Relaxed structures: In2AlN3

Biaxial strain was applied to In2AlN3 in the (10-10) plane. Positive strain is tensile. Indices refer to the conventional cell of the ordered crystal (P3m1). The atoms and the rest of the lattice relaxed, so that the only stress is the imposed one.

In2AlN3 (P3m1), -2% biaxial strain in the (10-10) plane, relaxed in PBEsol (VASP):
{"group": "Cm", "cell": {"a": 5.984, "b": 3.325, "c": 16.257, "beta": 90.01}, "sites": [["Al", "2a", 0.3334, 0, 0.0127], ["Al", "2a", 0.4996, 0.5, 0.1563], ["In", "2a", 0.0022, 0, 0.4943], ["In", "2a", 0.0026, 0, 0.8501], ["In", "2a", 0.331, 0, 0.3166], ["In", "2a", 0.3313, 0, 0.672], ["N", "2a", 0.0021, 0, 0.9835], ["N", "2a", 0.004, 0, 0.2706], ["N", "2a", 0.0042, 0, 0.6256], ["N", "2a", 0.3293, 0, 0.4479], ["N", "2a", 0.3296, 0, 0.8033], ["N", "2a", 0.3306, 0, 0.127]]}

In2AlN3 (P3m1), -1% biaxial strain in the (10-10) plane, relaxed in PBEsol (VASP):
{"group": "Cm", "cell": {"a": 5.929, "b": 3.359, "c": 16.422, "beta": 90.01}, "sites": [["Al", "2a", 0.3334, 0, 0.0129], ["Al", "2a", 0.4998, 0.5, 0.1568], ["In", "2a", 0.0011, 0, 0.4947], ["In", "2a", 0.0012, 0, 0.8503], ["In", "2a", 0.3322, 0, 0.3172], ["In", "2a", 0.3324, 0, 0.6723], ["N", "2a", 0.0011, 0, 0.9829], ["N", "2a", 0.002, 0, 0.2704], ["N", "2a", 0.0021, 0, 0.6252], ["N", "2a", 0.3313, 0, 0.4476], ["N", "2a", 0.3314, 0, 0.8028], ["N", "2a", 0.332, 0, 0.1267]]}

In2AlN3 (P3m1), +1% biaxial strain in the (10-10) plane, relaxed in PBEsol (VASP):
{"group": "Cm", "cell": {"a": 5.826, "b": 3.427, "c": 16.754, "beta": 90.0}, "sites": [["Al", "2a", 0.0002, 0, 0.8423], ["Al", "2a", 0.3332, 0, 0.9866], ["In", "2a", 0.3343, 0, 0.3272], ["In", "2a", 0.3345, 0, 0.682], ["In", "2a", 0.4989, 0.5, 0.1494], ["In", "2a", 0.499, 0.5, 0.5046], ["N", "2a", 0.3346, 0, 0.8739], ["N", "2a", 0.3353, 0, 0.1979], ["N", "2a", 0.3355, 0, 0.5528], ["N", "2a", 0.4979, 0.5, 0.3754], ["N", "2a", 0.4979, 0.5, 0.73], ["N", "2a", 0.4988, 0.5, 0.0179]]}

In2AlN3 (P3m1), +2% biaxial strain in the (10-10) plane, relaxed in PBEsol (VASP):
{"group": "Cm", "cell": {"a": 5.777, "b": 3.461, "c": 16.92, "beta": 90.0}, "sites": [["Al", "2a", 0.0002, 0, 0.8419], ["Al", "2a", 0.3329, 0, 0.9864], ["In", "2a", 0.3354, 0, 0.3269], ["In", "2a", 0.3356, 0, 0.6817], ["In", "2a", 0.4978, 0.5, 0.1493], ["In", "2a", 0.4981, 0.5, 0.5043], ["N", "2a", 0.3356, 0, 0.8742], ["N", "2a", 0.3374, 0, 0.1982], ["N", "2a", 0.3377, 0, 0.5531], ["N", "2a", 0.4959, 0.5, 0.3757], ["N", "2a", 0.4959, 0.5, 0.7301], ["N", "2a", 0.4975, 0.5, 0.0182]]}

In2AlN3 (P3m1), +2% biaxial strain in the (10-10) plane, other dimensions held, relaxed in PBEsol (VASP):
{"group": "Cm", "cell": {"a": 5.877, "b": 3.461, "c": 16.92, "beta": 90.0}, "sites": [["Al", "2a", 0.0002, 0, 0.8419], ["Al", "2a", 0.3328, 0, 0.9864], ["In", "2a", 0.3344, 0, 0.3274], ["In", "2a", 0.3345, 0, 0.6821], ["In", "2a", 0.499, 0.5, 0.1497], ["In", "2a", 0.4991, 0.5, 0.5048], ["N", "2a", 0.3343, 0, 0.8739], ["N", "2a", 0.3355, 0, 0.1979], ["N", "2a", 0.3356, 0, 0.5527], ["N", "2a", 0.4979, 0.5, 0.7298], ["N", "2a", 0.4979, 0.5, 0.3754], ["N", "2a", 0.4988, 0.5, 0.018]]}
